Relaxed structures: CdGa2As2

In CdGa2As2, every Cd atom was replaced by Li, Mg or Hg. Each began in the structure of CdGa2As2, and the atoms and the lattice relaxed within its symmetry.

CdGa2As2 (Cmmm), unstable to distortion according to a learned potential, relaxed in LDA:
{"group": "Cmmm", "cell": {"a": 3.738, "b": 19.253, "c": 2.709}, "sites": [["As", "4i", 0, 0.2005, 0], ["Cd", "2a", 0, 0, 0], ["Ga", "4i", 0, 0.3932, 0]]}

MgGa2As2 (Cmmm), held on the lattice of CdGa2As2, relaxed in LDA:
{"group": "Cmmm", "cell": {"a": 3.738, "b": 19.254, "c": 2.709}, "sites": [["As", "4i", 0, 0.1978, 0], ["Ga", "4i", 0, 0.3922, 0], ["Mg", "2a", 0, 0, 0]]}
